Cs2PbTe2 (Ibam)

The starting structure is a calculated one from the Open Quantum Materials Database.

Method
Structure relaxed by HSE06 in the program VASP. Also run on that structure: G0W0@r2SCAN (VASP). Relaxed separately: r2SCAN (VASP) and the machine-learned potential PET-MAD-S 1.6.

Computing times, on virtual CPUs of a shared Intel Xeon server
Method | k-points | One run
HSE06 (VASP) | 2×2×2 | 6.5 min on 8 CPUs
r2SCAN (VASP) | 5×5×5 | 4 min on 12 CPUs
SCAN+rVV10 (VASP) | 5×5×5 | 10 min on 4 CPUs
r2SCAN+rVV10 (VASP) | 5×5×5 | 11 min on 4 CPUs
B1WC (VASP) | 2×2×2 | 4.4 min on 8 CPUs
G0W0@r2SCAN (VASP) | 2×2×2 | 27 min on 16 CPUs
evGW@r2SCAN (VASP) | 2×2×2 | 30 min on 16 CPUs
PET-MAD-S 1.6 | n/a | under 1 s on 1 CPU
One run is the wall time to compute the 10-atom cell from scratch, at fixed geometry with those k-points, plus any analysis of its bands, orbitals and charges, which differs between methods. Semilocal runs correct the energies, forces and stresses of HSE06 (VASP) and B1WC (VASP) for a coarse k-mesh, and a single run's time leaves them out.

The G0W0@r2SCAN gap is rough, as its basis and k-mesh aren't fully converged. Spin-orbit coupling is left out of the properties listed below, though the crystal holds Pb and Te. The HSE06 k-mesh is coarse, which can put its gap about 0.05 eV off.

Structure
The crystal is orthorhombic (Ibam). Its primitive cell in extended XYZ format, in Å:
10
Lattice="-4.2284 7.8145 3.9325 4.2284 -7.8145 3.9325 4.2284 7.8145 -3.9325" pbc="T T T"
Te 1.773 1.712 3.932
Te 2.456 6.102 0
Te -2.456 6.102 3.932
Te 6.684 1.712 0
Cs 1.405 5.561 3.932
Cs 2.824 2.253 0
Cs 1.405 10.068 0
Cs 2.824 -2.253 3.932
Pb 0 0 5.899
Pb 0 0 1.966

Properties
Property | HSE06 | G0W0@r2SCAN | r2SCAN | PET-MAD-S 1.6
Band gap (eV) | 2.10 | 2.60 | 1.95 | n/a
Formation energy (eV/atom) | −0.899 | n/a | −0.983 | −0.999
Volume per atom (Å³) | 51.98 | n/a | 51.63 | 51.04

In HSE06 the conduction edge is mainly Pb p and Te p. evGW@r2SCAN tends to overestimate gaps. The self-consistent evGW@r2SCAN in the program VASP gives a band gap of 2.79 eV.

Stability
At 0 K, PET-MAD-S 1.6 finds a vibration that is very soft or unstable.